Relaxed structures: YSc2In3Te6

In YSc2In3Te6, a fraction x of the Sc atoms was replaced by Al. Every composition used one cell of 12 atoms with 2 of these sites, and the atoms and the lattice relaxed.

YSc2In3Te6 (C2/m), relaxed in PBEsol (GPAW):
{"group": "C2/m", "cell": {"a": 7.261, "b": 12.562, "c": 8.204, "beta": 107.1}, "sites": [["In", "2d", 0, 0.5, 0.5], ["In", "4h", 0, 0.1614, 0.5], ["Sc", "4g", 0, 0.3323, 0], ["Te", "4i", 0.2258, 0.5, 0.2151], ["Te", "8j", 0.246, 0.1724, 0.2203], ["Y", "2a", 0, 0, 0]]}

YSc2In3Te6 (C2/m), relaxed in mBEEF (VASP):
{"group": "C2/m", "cell": {"a": 7.512, "b": 13.026, "c": 8.32, "beta": 107.63}, "sites": [["In", "2d", 0, 0.5, 0.5], ["In", "4h", 0, 0.1625, 0.5], ["Sc", "4g", 0, 0.3317, 0], ["Te", "4i", 0.224, 0.5, 0.2085], ["Te", "8j", 0.2442, 0.1724, 0.2133], ["Y", "2a", 0, 0, 0]]}

YSc2In3Te6 (C2/m), relaxed in LDA (SIESTA):
{"group": "C2/m", "cell": {"a": 7.21, "b": 12.472, "c": 8.16, "beta": 107.07}, "sites": [["In", "2d", 0, 0.5, 0.5], ["In", "4h", 0, 0.1615, 0.5], ["Sc", "4g", 0, 0.3322, 0], ["Te", "4i", 0.2256, 0.5, 0.214], ["Te", "8j", 0.2456, 0.1723, 0.2193], ["Y", "2a", 0, 0, 0]]}

YScAlIn3Te6 (C2), relaxed in PBEsol (GPAW):
{"group": "C2", "cell": {"a": 7.329, "b": 12.664, "c": 8.028, "beta": 107.82}, "sites": [["Al", "2a", 0, 0.332, 0], ["In", "2b", 0, 0.1542, 0.5], ["In", "2b", 0, 0.507, 0.5], ["In", "2b", 0, 0.8389, 0.5], ["Sc", "2a", 0, 0.6696, 0], ["Te", "4c", 0.2177, 0.4955, 0.2072], ["Te", "4c", 0.2387, 0.1773, 0.2124], ["Te", "4c", 0.2462, 0.3273, 0.7786], ["Y", "2a", 0, 0.9982, 0]]}

YScAlIn3Te6 (C2), relaxed in mBEEF (VASP):
{"group": "C2", "cell": {"a": 7.485, "b": 12.926, "c": 8.251, "beta": 107.56}, "sites": [["Al", "2a", 0, 0.333, 0], ["In", "2b", 0, 0.1563, 0.5], ["In", "2b", 0, 0.5065, 0.5], ["In", "2b", 0, 0.8373, 0.5], ["Sc", "2a", 0, 0.6683, 0], ["Te", "4c", 0.213, 0.4927, 0.1999], ["Te", "4c", 0.2324, 0.1803, 0.2026], ["Te", "4c", 0.2445, 0.3271, 0.7878], ["Y", "2a", 0, 0.9984, 0]]}

YScAlIn3Te6 (C2), relaxed in LDA (SIESTA):
{"group": "C2", "cell": {"a": 7.289, "b": 12.591, "c": 7.992, "beta": 107.77}, "sites": [["Al", "2a", 0, 0.332, 0], ["In", "2b", 0, 0.1552, 0.5], ["In", "2b", 0, 0.5063, 0.5], ["In", "2b", 0, 0.8385, 0.5], ["Sc", "2a", 0, 0.6693, 0], ["Te", "4c", 0.2183, 0.4959, 0.2069], ["Te", "4c", 0.2387, 0.1768, 0.2118], ["Te", "4c", 0.2472, 0.3274, 0.78], ["Y", "2a", 0, 0.9984, 0]]}

YAl2In3Te6 (C2/m), relaxed in PBEsol (GPAW):
{"group": "C2/m", "cell": {"a": 7.349, "b": 12.631, "c": 7.884, "beta": 107.98}, "sites": [["Al", "4g", 0, 0.3312, 0], ["In", "2d", 0, 0.5, 0.5], ["In", "4h", 0, 0.1553, 0.5], ["Te", "4i", 0.2135, 0.5, 0.2049], ["Te", "8j", 0.2487, 0.177, 0.2156], ["Y", "2a", 0, 0, 0]]}

YAl2In3Te6 (C2/m), relaxed in mBEEF (VASP):
{"group": "C2/m", "cell": {"a": 7.4, "b": 12.723, "c": 8.22, "beta": 107.32}, "sites": [["Al", "4g", 0, 0.3325, 0], ["In", "2d", 0, 0.5, 0.5], ["In", "4h", 0, 0.1541, 0.5], ["Te", "4i", 0.2047, 0.5, 0.1945], ["Te", "8j", 0.247, 0.1802, 0.2037], ["Y", "2a", 0, 0, 0]]}

YAl2In3Te6 (C2/m), relaxed in LDA (SIESTA):
{"group": "C2/m", "cell": {"a": 7.311, "b": 12.582, "c": 7.869, "beta": 107.93}, "sites": [["Al", "4g", 0, 0.3315, 0], ["In", "2d", 0, 0.5, 0.5], ["In", "4h", 0, 0.1562, 0.5], ["Te", "4i", 0.2142, 0.5, 0.2045], ["Te", "8j", 0.2479, 0.1767, 0.2141], ["Y", "2a", 0, 0, 0]]}
